Computed properties of TaNbBiP (Cm)

This crystal was built from TaNbAsP (Cm; itself made from NbP by substitution) by replacing As by Bi.

How was it computed?
VASP relaxed the cell in r2SCAN, with PBE PAW potentials (P, Nb_sv, Ta_pv, Bi_d), a 520 eV cutoff, Gaussian smearing of 0.1 eV. A copy was also relaxed with PBEsol (VASP) and the machine-learned potential PET-OMat-S.

Computing times, on virtual CPUs of a shared Intel Xeon server
Method | k-points | One run
r2SCAN (VASP) | 12×12×6 | not given
r2SCAN (GPAW) | 12×12×6 | 15 min on 8 CPUs
PBEsol (VASP) | 12×12×6 | not given
SCAN (VASP) | 12×12×6 | not given
PET-OMat-S | n/a | under 1 s on 1 CPU
One run is the wall time to compute the 8-atom cell from scratch, at fixed geometry with those k-points, plus any analysis of its bands, orbitals and charges, which differs between methods.

The formation energy's elemental references include orthorhombic P. The density of states is a broadened average over interpolated bands, and can be 20% or more from the value at the Fermi level itself.

Where are the atoms?
data_TaNbBiP
_symmetry_space_group_name_H-M 'Cm'
_symmetry_Int_Tables_number 8
_cell_length_a 12.605
_cell_length_b 3.495
_cell_length_c 7.341
_cell_angle_alpha 90
_cell_angle_beta 108.17
_cell_angle_gamma 90
loop_
_atom_site_label
_atom_site_fract_x
_atom_site_fract_y
_atom_site_fract_z
P1 0.0791 0 0.0505
P2 0.3491 0 0.4099
Bi1 0.0824 0 0.5453
Bi2 0.3126 0 0.9092
Nb1 0.4978 0 0.7782
Nb2 0.7678 0 0.5816
Ta1 0.5003 0 0.2294
Ta2 0.7414 0 0.1613

What does the calculation predict?
Property | Method and value
Formation energy (eV/atom) | r2SCAN gives −0.220, PBEsol gives −0.247, PET-OMat-S gives −0.156
Volume per atom (Å³) | r2SCAN gives 19.20, PBEsol gives 18.73, PET-OMat-S gives 19.46
Bulk modulus (GPa) | PET-OMat-S gives 139
Density of states at E_F (states/eV per atom) | r2SCAN gives 0.40, PBEsol gives 0.44

It has no band gap in r2SCAN, and the states at the Fermi level are mainly Nb d and Ta d.

What is known of its stability?
At 0 K, PET-OMat-S finds no imaginary vibration in a supercell of 64 atoms.